Computed properties of Ta2Ir5RuSi4 (I4/mmm)

This crystal was built from TaRu3Si2 (P4/mmm) by replacing 83.3% of the Ru by Ir in an ordered pattern.

r2SCAN: meta-GGA DFT (our DFT code), gave the structure
HISS: hybrid DFT (our DFT code), relaxed for itself
PBEsol: plane-wave DFT (our DFT code), relaxed for itself
MACE-MPA-0: machine-learned potential, relaxed for itself

Computing times, on virtual CPUs of a shared AMD EPYC server
Method | k-points | One run
r2SCAN (our DFT code) | 7×7×7 | 53 s on 1 CPU
PBEsol (our DFT code) | 7×7×7 | 34 s on 1 CPU
OFR2 (VASP) | 7×7×7 | not given
HISS (our DFT code) | 7×7×7 | 48 s on 12 CPUs
MACE-MPA-0 | n/a | under 1 s on 1 CPU
One run is the wall time to compute the 12-atom cell from scratch, at fixed geometry with those k-points, plus any analysis of its bands, orbitals and charges, which differs between methods.

HISS tends to make a metal's bands too wide and its moments too large, so a GGA is often nearer to measurement. HISS is a doubly range-separated hybrid on PBE, with exact exchange only at middle range. The density of states is a broadened average over interpolated bands, and can be 20% or more from the value at the Fermi level itself. A review of the runs doubts the density of states, as the average over energy may be far from the value at the Fermi level itself, and can even change the other way.

Property | r2SCAN | HISS | PBEsol | MACE-MPA-0
Formation energy (eV/atom) | −0.620 | n/a | −0.643 | −0.599
Volume per atom (Å³) | 13.77 | 13.48 | 13.67 | 13.92
Bulk modulus (GPa) | 289 | n/a | 289 | 314
Density of states within 0.4 eV of E_F (states/eV per atom) | 0.43 | 0.21 | 0.48 | n/a
Shear modulus (GPa) | 138 | n/a | 133 | 105
Debye temperature from elasticity (K) | 414 | n/a | 406 | 365

It has no band gap in r2SCAN, and the states at the Fermi level are mainly Ir d and Ta d. It has none in HISS either.

At 0 K, PBEsol finds no imaginary vibration at the zone centre. Its r2SCAN energy of mixing from TaRu3Si2 and TaIr3Si2 in the P4/mmm structure is −75 meV/atom.

data_Ta2Ir5RuSi4
_symmetry_space_group_name_H-M 'I4/mmm'
_symmetry_Int_Tables_number 139
_cell_length_a 4.045
_cell_length_b 4.045
_cell_length_c 20.194
_cell_angle_alpha 90
_cell_angle_beta 90
_cell_angle_gamma 90
loop_
_atom_site_label
_atom_site_fract_x
_atom_site_fract_y
_atom_site_fract_z
Si1 0 0.5 0.0769
Ir1 0 0 0.5
Ru1 0 0 0
Ir2 0 0 0.3519
Ir3 0 0 0.1461
Ta1 0 0.5 0.25